Relaxed structures: BaZrPd2Sb2

Films of BaZrPd2Sb2 with (11-20) faces were cut to different thicknesses. Each has the bulk's composition, and bare surfaces. Indices refer to the conventional cell of the ordered crystal (P-3m1). The in-plane lattice was held at the bulk's, and all atoms relaxed.

The (11-20) surface of BaZrPd2Sb2 (P-3m1), 4.6 Å film, relaxed in r2SCAN:
12
Lattice="8.2336 0 0 0 7.9357 0 0 0 15.2756" pbc="T T F"
Sb 2.467 1.503 6.261
Sb 5.766 6.433 6.261
Pd 5.49 1.417 6.512
Pd 2.744 6.519 6.512
Ba 0 3.968 6.89
Zr 4.117 3.968 7.084
Zr 4.117 0 8.191
Ba 0 0 8.386
Pd 2.744 2.551 8.764
Pd 5.49 5.385 8.764
Sb 5.766 2.465 9.014
Sb 2.467 5.471 9.014

The (11-20) surface of BaZrPd2Sb2 (P-3m1), 4.6 Å film, relaxed in PBEsol:
12
Lattice="8.0327 0 0 0 7.8829 0 0 0 15.2756" pbc="T T F"
Sb 2.417 1.46 6.26
Sb 5.616 6.423 6.26
Pd 5.361 1.397 6.534
Pd 2.672 6.486 6.534
Ba 0 3.941 6.881
Zr 4.016 3.941 7.031
Zr 4.016 0 8.245
Ba 0 0 8.395
Pd 2.672 2.545 8.741
Pd 5.361 5.338 8.741
Sb 5.616 2.481 9.016
Sb 2.417 5.402 9.016

The (11-20) surface of BaZrPd2Sb2 (P-3m1), 6.8 Å film, relaxed in r2SCAN:
18
Lattice="8.2336 0 0 0 7.9357 0 0 0 17.5513" pbc="T T F"
Ba 0 3.968 6.221
Sb 2.614 1.502 6.274
Sb 5.62 6.434 6.274
Pd 5.32 1.248 6.763
Pd 2.913 6.687 6.763
Zr 4.117 3.968 7.124
Ba 0 0 8.776
Zr 4.117 0 8.776
Pd 2.329 2.531 8.776
Sb 6.3 2.712 8.776
Sb 1.934 5.224 8.776
Pd 5.905 5.404 8.776
Zr 4.117 3.968 10.427
Pd 5.32 1.248 10.788
Pd 2.913 6.687 10.788
Sb 2.614 1.502 11.277
Ba 0 3.968 11.33
Sb 5.62 6.434 11.277

The (11-20) surface of BaZrPd2Sb2 (P-3m1), 6.8 Å film, relaxed in PBEsol:
18
Lattice="8.0327 0 0 0 7.8829 0 0 0 17.5513" pbc="T T F"
Ba 0 3.941 6.174
Sb 2.581 1.429 6.328
Sb 5.451 6.454 6.328
Pd 5.268 1.289 6.792
Pd 2.765 6.594 6.792
Zr 4.016 3.941 7.207
Ba 0 0 8.776
Zr 4.016 0 8.776
Pd 2.143 2.47 8.776
Sb 6.246 2.758 8.776
Sb 1.787 5.125 8.776
Pd 5.89 5.413 8.776
Zr 4.016 3.941 10.344
Pd 5.268 1.289 10.759
Pd 2.765 6.594 10.759
Sb 2.581 1.429 11.223
Sb 5.451 6.454 11.223
Ba 0 3.941 11.377

The (11-20) surface of BaZrPd2Sb2 (P-3m1), 9.1 Å film, relaxed in r2SCAN:
24
Lattice="8.2336 0 0 0 7.9357 0 0 0 19.8269" pbc="T T F"
Sb 2.528 1.595 6.246
Sb 5.706 6.34 6.246
Ba 0 3.968 6.268
Pd 5.132 1.066 6.846
Pd 3.102 6.869 6.846
Zr 4.117 3.968 7.112
Ba 0 0 8.389
Sb 6.159 2.677 8.744
Sb 2.075 5.258 8.744
Pd 2.449 2.569 8.828
Pd 5.785 5.366 8.828
Zr 4.117 0 8.998
Zr 4.117 3.968 10.829
Pd 5.785 1.398 10.999
Pd 2.449 6.537 10.999
Sb 2.075 1.291 11.083
Sb 6.159 6.645 11.083
Ba 0 3.968 11.438
Zr 4.117 0 12.715
Pd 3.102 2.901 12.981
Pd 5.132 5.034 12.981
Ba 0 0 13.559
Sb 5.706 2.373 13.581
Sb 2.528 5.563 13.581

The (11-20) surface of BaZrPd2Sb2 (P-3m1), 9.1 Å film, relaxed in PBEsol:
24
Lattice="8.0327 0 0 0 7.8829 0 0 0 19.8269" pbc="T T F"
Sb 2.459 1.548 6.271
Ba 0 3.941 6.307
Sb 5.574 6.335 6.271
Pd 5.035 1.082 6.862
Pd 2.998 6.801 6.862
Zr 4.016 3.941 7.114
Ba 0 0 8.412
Pd 2.37 2.546 8.818
Sb 6.031 2.669 8.767
Sb 2.002 5.214 8.767
Pd 5.663 5.337 8.818
Zr 4.016 0 9.015
Zr 4.016 3.941 10.812
Pd 5.663 1.395 11.009
Pd 2.37 6.488 11.009
Sb 2.002 1.273 11.06
Sb 6.031 6.61 11.06
Ba 0 3.941 11.415
Zr 4.016 0 12.713
Pd 2.998 2.86 12.965
Pd 5.035 5.023 12.965
Ba 0 0 13.52
Sb 5.574 2.394 13.555
Sb 2.459 5.489 13.555
